Computed properties of In3BiSb4O12 (P1)

This crystal was modelled from Bi2O3 (Pccn) by replacing 50% of the Bi by Sb in an ordered pattern, then replacing 75% of the Bi by In in an ordered pattern.

The geometry is from r2SCAN (our DFT code, 500 eV cutoff). Single-point runs followed with the hybrid HSE06 (VASP). Values from PBEsol (our DFT code) follow a separate relaxation.

Computing times, on virtual CPUs of a shared AMD EPYC server
Method | k-points | One run
r2SCAN (our DFT code) | 5×2×4 | 2.5 min on 1 CPU
PBEsol (our DFT code) | 5×2×4 | 74 s on 1 CPU
r2SCAN+D4 (our DFT code) | 5×2×4 | 86 s on 1 CPU
HSE06 (VASP) | 3×1×2 | not given
One run is the wall time to compute the 20-atom cell from scratch, at fixed geometry with those k-points, plus any analysis of its bands, orbitals and charges, which differs between methods.

The cell's proportions changed by 30% as it relaxed. Spin-orbit coupling is left out of the properties listed below, though the crystal holds Bi and Sb.

The crystal is triclinic (P1). Its primitive cell in fractional coordinates:
a, b, c = 5.544, 11.319, 5.734 Å; α, β, γ = 91.4°, 90.35°, 84.62°
O 0.8599 0.7738 0.524
O 0.3869 0.2882 0.4839
O 0.3567 0.22 0.9895
O 0.7826 0.7118 0.0021
O 0.6454 0.5052 0.8835
O 0.2575 0.4721 0.1227
O 0.7878 0.966 0.8768
O 0.1472 0.042 0.1309
O 0.1507 0.4846 0.6186
O 0.7516 0.5277 0.371
O 0.2924 0.0422 0.6283
O 0.672 0.9741 0.3708
Sb 0.5294 0.6112 0.1544
Sb 0.0772 0.1319 0.8486
Sb 0.0744 0.3864 0.3388
Sb 0.5792 0.8856 0.6612
In 0.4075 0.3769 0.816
In 0.8661 0.6118 0.6872
In 0.4186 0.1218 0.3168
Bi 0.9568 0.8667 0.175

At 0 K, r2SCAN finds no imaginary vibration at the zone centre.

Band gap (eV): r2SCAN gives 2.59, HSE06 gives 3.23, PBEsol gives 2.15
Formation energy (eV/atom): r2SCAN gives −1.452, PBEsol gives −1.341
Volume per atom (Å³): r2SCAN gives 17.91, PBEsol gives 18.01
Mean static permittivity: r2SCAN gives 13.6, PBEsol gives 14.0

In r2SCAN the gap is indirect.